Relaxed structures: InGa3N4

A uniaxial stress strained InGa3N4 along [0001]. Positive strain is tensile. Indices refer to the conventional cell of the ordered crystal (P3m1). The atoms and the rest of the lattice relaxed, so that the only stress is the imposed one.

InGa3N4 (P3m1), relaxed in PBE (VASP):
{"group": "P3m1", "cell": {"a": 3.305, "c": 21.668}, "sites": [["Ga", "1b", "1/3", "2/3", 0.2555], ["Ga", "1b", "1/3", "2/3", 0.495], ["Ga", "1c", "2/3", "1/3", 0.1357], ["Ga", "1c", "2/3", "1/3", 0.3752], ["Ga", "1c", "2/3", "1/3", 0.6147], ["Ga", "1c", "2/3", "1/3", 0.8751], ["In", "1b", "1/3", "2/3", 0.0055], ["In", "1b", "1/3", "2/3", 0.7451], ["N", "1b", "1/3", "2/3", 0.107], ["N", "1b", "1/3", "2/3", 0.3464], ["N", "1b", "1/3", "2/3", 0.5859], ["N", "1b", "1/3", "2/3", 0.8465], ["N", "1c", "2/3", "1/3", 0.2267], ["N", "1c", "2/3", "1/3", 0.4661], ["N", "1c", "2/3", "1/3", 0.7045], ["N", "1c", "2/3", "1/3", 0.9649]]}

InGa3N4 (P3m1), -0.8% uniaxial strain along [0001], relaxed in PBE (VASP):
{"group": "P3m1", "cell": {"a": 3.311, "c": 21.495}, "sites": [["Ga", "1b", "1/3", "2/3", 0.2553], ["Ga", "1b", "1/3", "2/3", 0.4949], ["Ga", "1c", "2/3", "1/3", 0.1355], ["Ga", "1c", "2/3", "1/3", 0.3751], ["Ga", "1c", "2/3", "1/3", 0.6146], ["Ga", "1c", "2/3", "1/3", 0.8749], ["In", "1b", "1/3", "2/3", 0.0053], ["In", "1b", "1/3", "2/3", 0.7449], ["N", "1b", "1/3", "2/3", 0.1071], ["N", "1b", "1/3", "2/3", 0.3466], ["N", "1b", "1/3", "2/3", 0.5862], ["N", "1b", "1/3", "2/3", 0.8467], ["N", "1c", "2/3", "1/3", 0.2268], ["N", "1c", "2/3", "1/3", 0.4663], ["N", "1c", "2/3", "1/3", 0.7047], ["N", "1c", "2/3", "1/3", 0.9652]]}

InGa3N4 (P3m1), -1.6% uniaxial strain along [0001], relaxed in PBE (VASP):
{"group": "P3m1", "cell": {"a": 3.317, "c": 21.321}, "sites": [["Ga", "1b", "1/3", "2/3", 0.2551], ["Ga", "1b", "1/3", "2/3", 0.4947], ["Ga", "1c", "2/3", "1/3", 0.1353], ["Ga", "1c", "2/3", "1/3", 0.3748], ["Ga", "1c", "2/3", "1/3", 0.6143], ["Ga", "1c", "2/3", "1/3", 0.8747], ["In", "1b", "1/3", "2/3", 0.0051], ["In", "1b", "1/3", "2/3", 0.7446], ["N", "1b", "1/3", "2/3", 0.1073], ["N", "1b", "1/3", "2/3", 0.3468], ["N", "1b", "1/3", "2/3", 0.5864], ["N", "1b", "1/3", "2/3", 0.8469], ["N", "1c", "2/3", "1/3", 0.2271], ["N", "1c", "2/3", "1/3", 0.4666], ["N", "1c", "2/3", "1/3", 0.7049], ["N", "1c", "2/3", "1/3", 0.9654]]}

InGa3N4 (P3m1), -2.4% uniaxial strain along [0001], relaxed in PBE (VASP):
{"group": "P3m1", "cell": {"a": 3.323, "c": 21.148}, "sites": [["Ga", "1b", "1/3", "2/3", 0.2548], ["Ga", "1b", "1/3", "2/3", 0.4944], ["Ga", "1c", "2/3", "1/3", 0.1351], ["Ga", "1c", "2/3", "1/3", 0.3746], ["Ga", "1c", "2/3", "1/3", 0.6141], ["Ga", "1c", "2/3", "1/3", 0.8745], ["In", "1b", "1/3", "2/3", 0.0048], ["In", "1b", "1/3", "2/3", 0.7444], ["N", "1b", "1/3", "2/3", 0.1076], ["N", "1b", "1/3", "2/3", 0.347], ["N", "1b", "1/3", "2/3", 0.5866], ["N", "1b", "1/3", "2/3", 0.8471], ["N", "1c", "2/3", "1/3", 0.2273], ["N", "1c", "2/3", "1/3", 0.4668], ["N", "1c", "2/3", "1/3", 0.7052], ["N", "1c", "2/3", "1/3", 0.9656]]}

InGa3N4 (P3m1), -2.4% uniaxial strain along [0001], other dimensions held, relaxed in PBE (VASP):
{"group": "P3m1", "cell": {"a": 3.305, "c": 21.148}, "sites": [["Ga", "1b", "1/3", "2/3", 0.2549], ["Ga", "1b", "1/3", "2/3", 0.4945], ["Ga", "1c", "2/3", "1/3", 0.1352], ["Ga", "1c", "2/3", "1/3", 0.3747], ["Ga", "1c", "2/3", "1/3", 0.6141], ["Ga", "1c", "2/3", "1/3", 0.8746], ["In", "1b", "1/3", "2/3", 0.0051], ["In", "1b", "1/3", "2/3", 0.7446], ["N", "1b", "1/3", "2/3", 0.1075], ["N", "1b", "1/3", "2/3", 0.3469], ["N", "1b", "1/3", "2/3", 0.5865], ["N", "1b", "1/3", "2/3", 0.8471], ["N", "1c", "2/3", "1/3", 0.2272], ["N", "1c", "2/3", "1/3", 0.4667], ["N", "1c", "2/3", "1/3", 0.705], ["N", "1c", "2/3", "1/3", 0.9655]]}
